TaCoIrAl5 (P1)

TaCoIrAl5 was derived from TaNbNiAl5 (Pmm2; itself made from TaAl3 by substitution) by replacing Nb by Co, then replacing Ni by Ir, then rearranging the Co and Ta atoms into a pattern of space group P1.

Our DFT code relaxed the cell in r2SCAN, with our DFT code's soft PAW datasets, plane waves to 500 eV, Gaussian smearing of 0.1 eV. That geometry also served for the hybrid HSE06 (our DFT code).

Computing times, on virtual CPUs of a shared AMD EPYC server
Method | k-points | One run
r2SCAN (our DFT code) | 7×4×4 | 3.7 min on 2 CPUs
r2SCAN (VASP) | 7×4×4 | not given
OFR2 (VASP) | 7×4×4 | not given
r2SCAN+rVV10 (our DFT code) | 7×4×4 | 2.3 min on 2 CPUs
HSE06 (our DFT code) | 7×4×4 | 3.8 min on 8 CPUs
One run is the wall time to compute the 24-atom cell from scratch, at fixed geometry with those k-points, plus any analysis of its bands, orbitals and charges, which differs between methods.

The properties listed below are for a state with no moment on Co. HSE06 tends to make a metal's bands too wide and its moments too large, so a GGA is often nearer to measurement. The density of states is a broadened average over interpolated bands, and can be 20% or more from the value at the Fermi level itself.

The crystal is triclinic (P1). Its primitive cell in POSCAR format:
TaCoIrAl5
1.0
3.58 3.9509 -0.0012
-7.0629 3.8568 -0.0197
0.0141 -0.0178 8.2826
Al Ir Co Ta
15 3 3 3
Direct
0.0654 0.9954 0.4957
0.3147 0.7119 0.4874
0.6698 0.3193 0.4692
0.1248 0.8304 0.2225
0.4721 0.5123 0.242
0.8681 0.1421 0.2497
0.4865 0.9826 0.0117
0.7845 0.6864 0.0145
0.1891 0.3151 0.0206
0.3784 0.1636 0.7468
0.644 0.8399 0.7537
0.9922 0.4998 0.7567
0.134 0.8306 0.779
0.4899 0.5009 0.7595
0.8762 0.1667 0.7475
0.3562 0.141 0.256
0.6195 0.8398 0.2517
0.9844 0.5015 0.24
0.9726 0.0059 0.9809
0.3058 0.6521 0.9796
0.5924 0.0162 0.53
0.6968 0.3323 0.0106
0.7995 0.6636 0.499
0.1831 0.3508 0.4955

Formation energy (eV/atom): r2SCAN gives −0.384
Volume per atom (Å³): r2SCAN gives 14.40
Density of states within 0.4 eV of E_F (states/eV per atom): r2SCAN gives 0.44, HSE06 gives 0.31

It has no band gap in r2SCAN. It has none in HSE06 either.

At 0 K, the machine-learned potential MACE-MPA-0 finds no imaginary vibration in a supercell of 48 atoms. In r2SCAN another ordering, of space group P2, lies 29 meV/atom lower.